Crystal record: Cs2PdAuO4 (Amm2)

The starting structure is a calculated one from the Open Quantum Materials Database.

Structure relaxed by r2SCAN in our DFT code. Also run on that structure: the hybrid HSE06 (our DFT code). Relaxed separately: PBEsol (our DFT code) and the machine-learned potential SevenNet-l3i5.

Computing times, on virtual CPUs of a shared Intel Xeon server
Method | k-points | One run
r2SCAN (our DFT code) | 7×8×8 | 2.9 min on 1 CPU
r2SCAN (VASP) | 7×8×8 | not given
PBEsol (our DFT code) | 7×8×8 | 3.3 min on 1 CPU
r2SCAN+D3(BJ) (our DFT code) | 7×8×8 | 2.5 min on 1 CPU
HSE06 (our DFT code) | 7×8×8 | 2.8 min on 12 CPUs
SevenNet-l3i5 | n/a | under 1 s on 1 CPU
PBEsol+DMFT (w2dynamics) | 8×6×8 | not given
One run is the wall time to compute the 8-atom cell from scratch, at fixed geometry with those k-points, plus any analysis of its bands, orbitals and charges, which differs between methods. DMFT's k-points and times are for primitive cells, which can have fewer atoms, and one run covers its bands and all the iterations of its loop.

HSE06 tends to make a metal's bands too wide and its moments too large, so a GGA is often nearer to measurement. The density of states is a broadened average over interpolated bands, and can be 20% or more from the value at the Fermi level itself. The k-mesh alone can make changes of about 3% in the density of states, so its trend here is hardly resolved.

The crystal is orthorhombic (Amm2). Its primitive cell in POSCAR format:
Cs2PdAuO4
1.0
5.999 0 0
0 2.597 6.2579
0 -2.597 6.2579
O Pd Cs Au
4 1 2 1
Direct
0.2455 0.4177 0.4177
0.7545 0.4177 0.4177
0.2542 0.2099 0.2099
0.7458 0.2099 0.2099
0 0.3116 0.3116
0 0.0042 0.0042
0.5 0.6224 0.6224
0.5 0.3161 0.3161

At 0 K, PBEsol finds no imaginary vibration at the zone centre.

Formation energy (eV/atom): r2SCAN gives −0.907, PBEsol gives −0.867, SevenNet-l3i5 gives −0.843
Volume per atom (Å³): r2SCAN gives 24.37, PBEsol gives 23.82, SevenNet-l3i5 gives 24.92
Bulk modulus (GPa): PBEsol gives 29, SevenNet-l3i5 gives 28
Density of states at E_F (states/eV per atom): r2SCAN gives 0.73, HSE06 gives 0.28, PBEsol gives 0.72
Shear modulus (GPa): PBEsol gives 11, SevenNet-l3i5 gives 11
Debye temperature from elasticity (K): PBEsol gives 163, SevenNet-l3i5 gives 169
Highest phonon at Γ (cm⁻¹): PBEsol gives 598, SevenNet-l3i5 gives 581

It has no band gap in r2SCAN, and the states at the Fermi level are mainly O p and Pd d. It has none in HSE06 either. Dynamical mean-field theory (PBEsol+DMFT in w2dynamics; U = 5.2 eV and J = 0.7 eV on Pd d; a static U of 8 eV on O p) describes the paramagnet at 600 K. Such results depend on U and J, and a gap is typically 0.6 eV off. The paramagnet is an insulator, whose states are 38% Pd d just below the gap and 86% just above. It has a gap of about 0.9 eV and unscreened d moments of up to 0.9 μB.